Relaxed structures: LaAu7Zn5

One point defect at a time was put into LaAu7Zn5: Au vacancy (next to 9 Au, 1 La and 4 Zn); Au vacancy (next to 6 Au, 2 La and 4 Zn); O interstitial. The perfect cell has 26 atoms. Its lattice was held, and the atoms relaxed.

A neutral Au vacancy (next to 9 Au, 1 La and 4 Zn) in LaAu7Zn5 (C2), 26-atom cell, relaxed in r2SCAN:
25
Lattice="-2.5037 4.651 4.5797 -2.5037 4.651 -4.5797 -8.0207 -4.933 4.5797" pbc="T T T"
La -2.504 4.651 -4.559
Zn -6.523 2.178 -2.206
Zn -1.268 2.283 -2.199
Zn -3.872 2.312 -2.135
Au -2.504 4.651 -1.501
Au -5.343 3.107 0.034
Au -4.954 6.052 0.028
Au -7.919 1.695 0.195
Au -2.647 1.759 0.176
Au -2.504 4.651 1.473
Zn -7.877 -0.228 2.256
Zn -2.647 -0.054 2.256
Zn -6.626 -2.544 2.419
Zn -11.76 2.086 2.381
Zn -9.157 2.057 2.444
Zn -6.505 2.191 2.374
Zn -3.898 2.262 2.419
Au -10.265 4.454 2.51
Au -5.267 4.566 2.51
Au -5.262 -0.141 3.091
Au -8.074 -1.683 4.608
Au -7.685 1.262 4.613
La -7.766 4.51 4.565
Au -10.381 2.61 4.755
Au -5.109 2.674 4.775

A neutral Au vacancy (next to 9 Au, 1 La and 4 Zn) in LaAu7Zn5 (C2), 26-atom cell, relaxed in PBEsol:
25
Lattice="-2.4904 4.6138 4.5584 -2.4904 4.6138 -4.5584 -7.8851 -4.8435 4.5584" pbc="T T T"
La -2.49 4.614 -4.543
Zn -6.435 2.189 -2.192
Zn -1.255 2.275 -2.186
Zn -3.829 2.298 -2.148
Au -2.49 4.614 -1.458
La -5.188 -0.115 0.009
Au -5.246 3.118 0.041
Au -4.937 5.992 0.039
Au -7.798 1.731 0.175
Au -2.61 1.779 0.161
Au -2.49 4.614 1.43
Zn -7.767 -0.185 2.214
Zn -2.609 -0.045 2.214
Zn -6.525 -2.486 2.401
Zn -11.611 2.109 2.373
Zn -9.037 2.086 2.41
Zn -6.431 2.195 2.366
Zn -3.85 2.256 2.401
Au -10.165 4.452 2.526
Au -5.191 4.546 2.526
Au -5.188 -0.115 3.141
Au -7.929 -1.608 4.597
Au -7.62 1.267 4.6
Au -10.256 2.605 4.719
Au -5.068 2.653 4.734

A neutral Au vacancy (next to 6 Au, 2 La and 4 Zn) in LaAu7Zn5 (C2), 26-atom cell, relaxed in r2SCAN:
25
Lattice="-2.5037 4.651 4.5797 -2.5037 4.651 -4.5797 -8.0207 -4.933 4.5797" pbc="T T T"
Zn -6.561 2.142 -2.181
Zn -3.851 2.289 -2.164
Zn -1.233 2.287 -2.215
La -10.493 -0.279 0
Au -5.294 3.107 0.016
Au -4.975 6.055 0.016
Au -7.922 1.652 0.13
Au -2.65 1.775 0.188
Au -7.998 4.495 1.492
Zn -7.893 -0.211 2.221
Zn -2.631 -0.07 2.264
Zn -11.73 2.086 2.399
Zn -9.197 2.233 2.388
Zn -6.533 2.223 2.364
Zn -3.914 2.221 2.415
Au -5.135 4.581 2.52
Au -10.484 -0.281 3.083
Au -5.302 -0.142 3.083
La -7.797 4.507 4.579
Au -8.082 -1.658 4.65
Au -7.705 1.235 4.65
Au -10.368 2.576 4.709
Au -5.116 2.735 4.767
Au -10.292 -0.267 6.072
Zn -9.094 1.995 6.967

A neutral Au vacancy (next to 6 Au, 2 La and 4 Zn) in LaAu7Zn5 (C2), 26-atom cell, relaxed in PBEsol:
25
Lattice="-2.4904 4.6138 4.5584 -2.4904 4.6138 -4.5584 -7.8851 -4.8435 4.5584" pbc="T T T"
Zn -6.478 2.139 -2.17
Zn -3.82 2.28 -2.162
La -10.36 -0.227 0.001
Au -5.232 3.117 0.022
Au -4.936 5.995 0.022
Au -7.805 1.676 0.131
Au -2.607 1.811 0.167
Au -7.87 4.495 1.456
Zn -7.782 -0.172 2.187
Zn -2.594 -0.057 2.213
Zn -9.115 -2.557 2.364
Zn -11.576 2.13 2.388
Zn -6.449 2.213 2.364
Zn -3.858 2.219 2.396
Zn -9.068 2.258 2.384
Au -5.084 4.556 2.531
Au -10.345 -0.213 3.105
Au -5.218 -0.132 3.105
Au -7.919 -1.588 4.642
Au -7.645 1.243 4.642
La -7.694 4.496 4.559
Au -10.248 2.593 4.689
Au -5.072 2.687 4.726
Au -10.183 -0.225 6.014
Zn -8.986 2.011 6.943

A neutral O interstitial in LaAu7Zn5 (C2), 26-atom cell, relaxed in r2SCAN:
27
Lattice="-2.5037 4.651 4.5797 -2.5037 4.651 -4.5797 -8.0207 -4.933 4.5797" pbc="T T T"
Zn -5.111 4.581 -2.262
Zn -3.826 2.281 -2.158
Zn -3.665 6.795 -2.233
Au -2.455 4.437 -1.56
La -5.705 -0.055 -0.004
Au -5.087 3.076 0.018
Au -5.136 6.087 0.018
Au -7.868 2.449 0.111
Au -2.621 1.513 0.205
O -7.87 -0.211 0.673
Au -2.513 4.272 1.47
Au -7.71 4.89 1.47
Zn -4.054 -2.283 2.347
Zn -6.496 2.391 2.342
Zn -3.728 6.771 2.342
Zn -6.602 -2.58 2.386
Zn -9.138 2.159 2.386
Zn -3.893 2.23 2.421
Au -5.112 4.581 2.499
Zn -7.87 -0.21 2.625
Au -5.264 0.074 3.02
Au -8.153 -1.95 4.533
Au -7.588 1.529 4.534
La -12.538 4.284 4.575
Au -10.376 1.78 4.691
Au -5.098 2.998 4.785
Au -7.87 -0.211 6.715

A neutral O interstitial in LaAu7Zn5 (C2), 26-atom cell, relaxed in PBEsol:
27
Lattice="-2.4904 4.6138 4.5584 -2.4904 4.6138 -4.5584 -7.8851 -4.8435 4.5584" pbc="T T T"
Zn -5.062 4.557 -2.293
Zn -3.671 6.795 -2.213
Zn -3.797 2.27 -2.138
Au -2.458 4.453 -1.521
La -5.534 -0.055 -0.003
Au -5.036 3.1 0.039
Au -5.087 6.014 0.039
Au -7.757 2.351 0.098
Au -2.594 1.573 0.197
O -7.759 -0.17 0.582
Au -2.508 4.316 1.424
Au -7.614 4.797 1.425
Zn -3.961 -2.296 2.345
Zn -6.405 2.348 2.345
Zn -3.717 6.766 2.345
Zn -6.509 -2.507 2.366
Zn -9.009 2.165 2.366
Zn -3.835 2.23 2.42
Zn -7.76 -0.172 2.538
Au -5.061 4.557 2.535
Au -5.176 0.047 3.037
Au -8.015 -1.806 4.531
Au -7.502 1.463 4.531
La -12.474 4.326 4.555
Au -10.251 1.919 4.656
Au -5.038 2.927 4.755
Au -7.759 -0.171 6.765
